Relaxed structures: InGa2PAs2

In InGa2PAs2, every In atom was replaced by Al or Sb. Each began in the structure of InGa2PAs2, and the atoms and the lattice relaxed within its symmetry.

InGa2PAs2 (Imm2), relaxed in PBEsol (SIESTA):
{"group": "Imm2", "cell": {"a": 4.083, "b": 12.199, "c": 5.778}, "sites": [["As", "4d", 0, 0.1739, 0.2625], ["Ga", "4d", 0, 0.3357, 0.0051], ["In", "2a", 0, 0, 0.9896], ["P", "2b", 0, 0.5, 0.2253]]}

AlGa2PAs2 (Imm2), relaxed in PBEsol (SIESTA):
{"group": "Imm2", "cell": {"a": 3.986, "b": 11.942, "c": 5.623}, "sites": [["Al", "2a", 0, 0, 0.9877], ["As", "4d", 0, 0.1658, 0.2494], ["Ga", "4d", 0, 0.3378, 0.006], ["P", "2b", 0, 0.5, 0.2515]]}

SbGa2PAs2 (Imm2), unstable to distortion according to a learned potential, relaxed in PBEsol (SIESTA):
{"group": "Imm2", "cell": {"a": 4.05, "b": 12.639, "c": 6.042}, "sites": [["As", "4d", 0, 0.1826, 0.2767], ["Ga", "4d", 0, 0.331, 0.0098], ["P", "2b", 0, 0.5, 0.1918], ["Sb", "2a", 0, 0, 0.9853]]}
